Relaxed structures: CdTe

A uniaxial stress strained CdTe along [1-100]. Positive strain is tensile. The atoms and the rest of the lattice relaxed, so that the only stress is the imposed one.

CdTe (P3121), -0.5% uniaxial strain along [1-100], relaxed in r2SCAN:
{"group": "C2", "cell": {"a": 7.861, "b": 4.567, "c": 10.488, "beta": 90.0}, "sites": [["Cd", "2a", 0, 0.4989, 0], ["Cd", "4c", 0.2494, 0.7506, 0.667], ["Te", "2b", 0, 0.4995, 0.5], ["Te", "4c", 0.2497, 0.7503, 0.1669]]}

CdTe (P3121), -0.5% uniaxial strain along [1-100], relaxed in HSE06:
{"group": "C2", "cell": {"a": 7.873, "b": 4.574, "c": 10.442, "beta": 90.0}, "sites": [["Cd", "2a", 0, 0.4995, 0], ["Cd", "4c", 0.2497, 0.7503, 0.667], ["Te", "2b", 0, 0.4998, 0.5], ["Te", "4c", 0.2499, 0.7501, 0.1669]]}

CdTe (P3121), +0.5% uniaxial strain along [1-100], relaxed in r2SCAN:
{"group": "C2", "cell": {"a": 7.94, "b": 4.556, "c": 10.45, "beta": 90.0}, "sites": [["Cd", "2a", 0, 0.5006, 0], ["Cd", "4c", 0.2497, 0.2497, 0.3337], ["Te", "2b", 0, 0.5002, 0.5], ["Te", "4c", 0.2499, 0.2499, 0.8335]]}

CdTe (P3121), +0.5% uniaxial strain along [1-100], relaxed in HSE06:
{"group": "C2", "cell": {"a": 7.952, "b": 4.563, "c": 10.404, "beta": 90.0}, "sites": [["Cd", "2a", 0, 0.5002, 0], ["Cd", "4c", 0.2499, 0.2499, 0.3336], ["Te", "2b", 0, 0.5, 0.5], ["Te", "4c", 0.25, 0.25, 0.8336]]}

CdTe (P3121), +1% uniaxial strain along [1-100], relaxed in r2SCAN:
{"group": "C2", "cell": {"a": 7.979, "b": 4.551, "c": 10.431, "beta": 90.0}, "sites": [["Cd", "2a", 0, 0.4993, 0], ["Cd", "4c", 0.2497, 0.7504, 0.666], ["Te", "2b", 0, 0.4997, 0.5], ["Te", "4c", 0.2499, 0.7501, 0.1663]]}

CdTe (P3121), +1% uniaxial strain along [1-100], relaxed in LDA:
{"group": "C2", "cell": {"a": 7.823, "b": 4.462, "c": 10.086, "beta": 90.0}, "sites": [["Cd", "2a", 0, 0.4992, 0], ["Cd", "4c", 0.2496, 0.7504, 0.6659], ["Te", "2b", 0, 0.4996, 0.5], ["Te", "4c", 0.2498, 0.7502, 0.1662]]}

CdTe (P3121), +1% uniaxial strain along [1-100], relaxed in HSE06:
{"group": "C2", "cell": {"a": 7.992, "b": 4.558, "c": 10.385, "beta": 90.0}, "sites": [["Cd", "2a", 0, 0.5003, 0], ["Cd", "4c", 0.2499, 0.2499, 0.334], ["Te", "2b", 0, 0.5, 0.5], ["Te", "4c", 0.25, 0.25, 0.8338]]}

CdTe (P3121), +1% uniaxial strain along [1-100], other dimensions held, relaxed in r2SCAN:
{"group": "C2", "cell": {"a": 7.979, "b": 4.561, "c": 10.468, "beta": 90.0}, "sites": [["Cd", "2a", 0, 0.501, 0], ["Cd", "4c", 0.2495, 0.2495, 0.3339], ["Te", "2b", 0, 0.5004, 0.5], ["Te", "4c", 0.2498, 0.2498, 0.8337]]}

CdTe (P3121), +1% uniaxial strain along [1-100], other dimensions held, relaxed in HSE06:
{"group": "C2", "cell": {"a": 7.992, "b": 4.568, "c": 10.423, "beta": 90.0}, "sites": [["Cd", "2a", 0, 0.5004, 0], ["Cd", "4c", 0.2498, 0.2498, 0.3338], ["Te", "2b", 0, 0.5001, 0.5], ["Te", "4c", 0.25, 0.25, 0.8337]]}
